TiMo3Ga2C2 (P3m1)

The starting structure is a calculated one from the Open Quantum Materials Database.

Method
We optimised the atoms and lattice with plane-wave r2SCAN in our DFT code, keeping the symmetry. For comparison we relaxed it with PBEsol (our DFT code).

Computing times, on virtual CPUs of a shared AMD EPYC server
Method | k-points | One run
r2SCAN (our DFT code) | 14×14×3 | 60 s on 1 CPU
PBEsol (our DFT code) | 14×14×3 | 31 s on 1 CPU
M11-L (VASP) | 14×14×3 | not given
r2SCAN+SOC (our DFT code) | 14×14×3 | 2 min on 1 CPU
HSE06 (our DFT code) | 11×11×3 | 1.7 min on 6 CPUs
One run is the wall time to compute the 8-atom cell from scratch, at fixed geometry with those k-points, plus any analysis of its bands, orbitals and charges, which differs between methods.

The formation energy's elemental references include diamond-cubic C. The resistivity is only the part that phonons cause in a perfect, ordered crystal, by the Boltzmann equation with harmonic phonons and no thermal expansion. In tests, half of 74 compounds measured 1.1 to 2 times r2SCAN's value, or 1.2 to 2.1 times PBEsol's, in part from their defects. A quarter measured more, carbides often several times as much, and a few about a third less than was computed. The mean over directions is the inverse of the mean conductivity, and is near a polycrystal's value.

Structure
data_TiMo3Ga2C2
_symmetry_space_group_name_H-M 'P3m1'
_symmetry_Int_Tables_number 156
_cell_length_a 3.051
_cell_length_b 3.051
_cell_length_c 13.127
_cell_angle_alpha 90
_cell_angle_beta 90
_cell_angle_gamma 120
loop_
_atom_site_label
_atom_site_fract_x
_atom_site_fract_y
_atom_site_fract_z
C1 0.6667 0.3333 0.4134
C2 0.6667 0.3333 0.9132
Ti1 0 0 0.9997
Ga1 0 0 0.6622
Ga2 0.3333 0.6667 0.1638
Mo1 0 0 0.3245
Mo2 0.3333 0.6667 0.503
Mo3 0.3333 0.6667 0.8233

Properties
Formation energy (eV/atom): r2SCAN gives −0.380, PBEsol gives −0.398
Volume per atom (Å³): r2SCAN gives 13.23, PBEsol gives 12.99
Resistivity from phonons at 300 K (mean over directions), in μΩ cm: r2SCAN gives 37.1, PBEsol gives 33.7
Bulk modulus (GPa): PBEsol gives 196

It has no band gap in r2SCAN, and the states at the Fermi level are mainly Mo d. It has none in HSE06 either.

Stability
At 0 K, r2SCAN finds no imaginary vibration in a supercell of 400 atoms.